Computed properties of Sr2CuGa3 (Pmm2)

This crystal was built from Sr2PdGa3 (Pmm2) by replacing Pd by Cu.

Method
Structure relaxed by r2SCAN in our DFT code. Relaxed separately: PBEsol (our DFT code).

Computing times, on virtual CPUs of a shared AMD EPYC server
Method | k-points | One run
r2SCAN (our DFT code) | 9×9×5 | 85 s on 1 CPU
PBEsol (our DFT code) | 9×9×5 | 62 s on 1 CPU
SCAN (VASP) | 9×9×5 | not given
mBEEF (VASP) | 9×9×5 | not given
HSE06 (our DFT code) | 7×7×4 | 89 s on 4 CPUs
One run is the wall time to compute the 6-atom cell from scratch, at fixed geometry with those k-points, plus any analysis of its bands, orbitals and charges, which differs between methods.

The plasma energy is the unscreened one, from the bands' slopes on the Fermi surface, which was sampled on a fine grid of its own, and not on the k-mesh. It is not the plasmon's energy, which is shifted by transitions between bands. Among metals that have been measured, Drude fits to optical data mostly come within 10% of such values for simple and noble metals. They are up to about 40% lower for transition metals and their compounds, and lower still for strongly correlated ones. The mean over directions is a root mean square. The resistivity is only the part that phonons cause in a perfect, ordered crystal, by the Boltzmann equation with harmonic phonons and no thermal expansion. In tests, half of 74 compounds measured 1.1 to 2 times r2SCAN's value, or 1.2 to 2.1 times PBEsol's, in part from their defects. A quarter measured more, carbides often several times as much, and a few about a third less than was computed. The mean over directions is the inverse of the mean conductivity, and is near a polycrystal's value.

Structure
The crystal is orthorhombic (Pmm2). Its primitive cell in fractional coordinates:
a, b, c = 4.587, 4.29, 7.566 Å; α, β, γ = 90°, 90°, 90°
Ga 0.5 0 0.6534
Ga 0.5 0.5 0.1596
Ga 0.5 0.5 0.8235
Sr 0 0 0.9916
Sr 0 0.5 0.4878
Cu 0.5 0 0.3255

Properties
Method | Formation energy (eV/atom) | Volume per atom (Å³) | Resistivity from phonons at 300 K (mean over directions), in μΩ cm | Drude plasma energy (mean over directions), in eV
r2SCAN | −0.437 | 24.81 | 32.8 | 4.32
PBEsol | −0.379 | 23.80 | 38.7 | 4.59

It has no band gap in r2SCAN. It has none in HSE06 either. Local-orbital optB88-vdW in the program CP2K has no result, as it failed a test of convergence.

Stability
At 0 K, r2SCAN finds no imaginary vibration in a supercell of 108 atoms.